Orthorhombic Zr6Al2InN3 from first principles

This crystal was derived from Zr2InN (P63/mmc) by replacing 66.7% of the In by Al in an ordered pattern.

We optimised the atoms and lattice with plane-wave r2SCAN in VASP, keeping the symmetry. We then ran the hybrid HSE06 (VASP) on the result. For comparison we relaxed it with PBEsol (VASP) and the machine-learned potential PET-OMat-S.

Computing times, on virtual CPUs of a shared AMD EPYC server
Method | k-points | One run
r2SCAN (VASP) | 7×7×2 | 5.6 min on 16 CPUs
PBEsol (VASP) | 7×7×2 | 2.8 min on 16 CPUs
SCAN+rVV10 (VASP) | 7×7×2 | 7.4 min on 16 CPUs
HSE06 (VASP) | 6×6×2 | 1.9 h on 16 CPUs
HSEsol (VASP) | 6×6×2 | 2 h on 16 CPUs
PET-OMat-S | n/a | under 1 s on 1 CPU
One run is the wall time to compute the 24-atom cell from scratch, at fixed geometry with those k-points, plus any analysis of its bands, orbitals and charges, which differs between methods. HSE06 (VASP) takes its exact exchange from every second k-point along each axis. HSEsol (VASP) takes its exact exchange from every second k-point along each axis.

HSE06 tends to make a metal's bands too wide and its moments too large, so a GGA is often nearer to measurement. The density of states is a broadened average over interpolated bands, and can be 20% or more from the value at the Fermi level itself. The k-mesh alone can make changes of about 3% in the density of states, so its trend here is hardly resolved.

Orthorhombic, Cmcm (No. 63), with a = 9.771 Å, b = 5.641 Å, c = 14.603 Å
N 8e (0.166, 0, 0), 4b (0, 1/2, 0)
Zr 16h (0.332, 0.165, 0.0875), 8f (0, 0.170, 0.0866)
Al 8g (0.166, 0.333, 1/4)
In 4c (0, 0.165, 3/4)

At 0 K, PET-OMat-S finds no imaginary vibration at the zone centre. Its r2SCAN energy of mixing from Zr2InN and Zr2AlN in the P63/mmc structure is +6 meV/atom.

Formation energy (eV/atom): r2SCAN gives −1.232, PBEsol gives −1.225, PET-OMat-S gives −1.119
Volume per atom (Å³): r2SCAN gives 16.77, PBEsol gives 16.42, PET-OMat-S gives 16.96
Bulk modulus (GPa): PET-OMat-S gives 130
Density of states within 0.4 eV of E_F (states/eV per atom): r2SCAN gives 0.37, HSE06 gives 0.29, PBEsol gives 0.38

It has no band gap in r2SCAN, and the states at the Fermi level are mainly Zr d. It has none in HSE06 or HSEsol either.